Relaxed structures: Nb2SiN

In Nb2SiN, every Nb atom was replaced by V, Mo, Ta or W. Each began in the structure of Nb2SiN, and the atoms and the lattice relaxed within its symmetry.

Nb2SiN (P4/mmm), unstable to distortion according to a learned potential, relaxed in PBE (GPAW):
{"group": "P4/mmm", "cell": {"a": 3.391, "c": 4.868}, "sites": [["N", "1a", 0, 0, 0], ["Nb", "1b", 0, 0, 0.5], ["Nb", "1c", 0.5, 0.5, 0], ["Si", "1d", 0.5, 0.5, 0.5]]}

Nb2SiN (P4/mmm), unstable to distortion according to a learned potential, relaxed in PBEsol (VASP):
{"group": "P4/mmm", "cell": {"a": 3.373, "c": 4.838}, "sites": [["N", "1a", 0, 0, 0], ["Nb", "1b", 0, 0, 0.5], ["Nb", "1c", 0.5, 0.5, 0], ["Si", "1d", 0.5, 0.5, 0.5]]}

V2SiN (P4/mmm), spin-polarized, not the ground state, unstable to distortion according to a learned potential, relaxed in PBEsol (VASP):
{"group": "P4/mmm", "cell": {"a": 3.162, "c": 4.55}, "sites": [["N", "1a", 0, 0, 0], ["Si", "1d", 0.5, 0.5, 0.5], ["V", "1b", 0, 0, 0.5], ["V", "1c", 0.5, 0.5, 0]]}

Mo2SiN (P4/mmm), unstable to distortion according to a learned potential, relaxed in PBEsol (VASP):
{"group": "P4/mmm", "cell": {"a": 3.287, "c": 4.677}, "sites": [["Mo", "1b", 0, 0, 0.5], ["Mo", "1c", 0.5, 0.5, 0], ["N", "1a", 0, 0, 0], ["Si", "1d", 0.5, 0.5, 0.5]]}

Ta2SiN (P4/mmm), unstable to distortion according to a learned potential, relaxed in PBEsol (VASP):
{"group": "P4/mmm", "cell": {"a": 3.357, "c": 4.826}, "sites": [["N", "1a", 0, 0, 0], ["Si", "1d", 0.5, 0.5, 0.5], ["Ta", "1b", 0, 0, 0.5], ["Ta", "1c", 0.5, 0.5, 0]]}

W2SiN (P4/mmm), unstable to distortion according to a learned potential, relaxed in PBEsol (VASP):
{"group": "P4/mmm", "cell": {"a": 3.303, "c": 4.681}, "sites": [["N", "1a", 0, 0, 0], ["Si", "1d", 0.5, 0.5, 0.5], ["W", "1b", 0, 0, 0.5], ["W", "1c", 0.5, 0.5, 0]]}

W2SiN (P4/mmm), held on the lattice of Nb2SiN, relaxed in PBE (GPAW):
{"group": "P4/mmm", "cell": {"a": 3.391, "c": 4.868}, "sites": [["N", "1a", 0, 0, 0], ["Si", "1d", 0.5, 0.5, 0.5], ["W", "1b", 0, 0, 0.5], ["W", "1c", 0.5, 0.5, 0]]}

W2SiN (P4/mmm), held on the lattice of Nb2SiN, relaxed in PBEsol (VASP):
{"group": "P4/mmm", "cell": {"a": 3.373, "c": 4.838}, "sites": [["N", "1a", 0, 0, 0], ["Si", "1d", 0.5, 0.5, 0.5], ["W", "1b", 0, 0, 0.5], ["W", "1c", 0.5, 0.5, 0]]}
